Computed properties of InNi3 (Pmmm)

InNi3 was built from PdNi3 (Pmmm; itself made from Ni by substitution) by replacing Pd by In.

The geometry is from PBEsol (Quantum ESPRESSO, 50 Ry cutoff) under symmetry constraints. Values from the machine-learned potential PET-OMat-S and LDA (VASP) follow a separate relaxation.

Computing times, on virtual CPUs of a shared server
Method | k-points | One run
PBEsol (Quantum ESPRESSO) | 14×10×7 | 2.8 min on 8 CPUs
LDA (VASP) | 14×10×7 | not given
PET-OMat-S | n/a | under 1 s on 1 CPU
One run is the wall time to compute the 4-atom cell from scratch, at fixed geometry with those k-points, plus any analysis of its bands, orbitals and charges, which differs between methods.

The density of states is a broadened average over interpolated bands, and can be 20% or more from the value at the Fermi level itself. The Fermi velocity is from interpolated bands, which at times puts it 10 to 20% too low. The spins were started parallel, and another order may lie lower.

The crystal is orthorhombic (Pmmm). Its primitive cell in POSCAR format:
InNi3
1.0
2.7892 0 0
0 3.3249 0
0 0 5.412
Ni In
3 1
Direct
0 0 0
0.5 0.5 0.2215
0.5 0.5 0.7785
0 0 0.5

Formation energy (eV/atom): PBEsol gives 0.001, PET-OMat-S gives 0.014, LDA gives −0.027
Spin moment per atom (μB): PBEsol gives 0.11, LDA gives 0.00
Volume per atom (Å³): PBEsol gives 12.55, PET-OMat-S gives 13.08, LDA gives 12.18
Bulk modulus (GPa): PET-OMat-S gives 151
Density of states at E_F (states/eV per atom): PBEsol gives 1.06, LDA gives 1.05
Mean Fermi velocity (10⁵ m/s): PBEsol gives 2.3, LDA gives 2.3

It has no band gap in PBEsol, and the states at the Fermi level are mainly Ni d.

A sample of this composition has been made, with a cell that fits Pm-3m (quoted by Yang et al., 2020).

At 0 K, PET-OMat-S finds it unstable, with imaginary vibration in a supercell of 16 atoms (down to 35i cm⁻¹).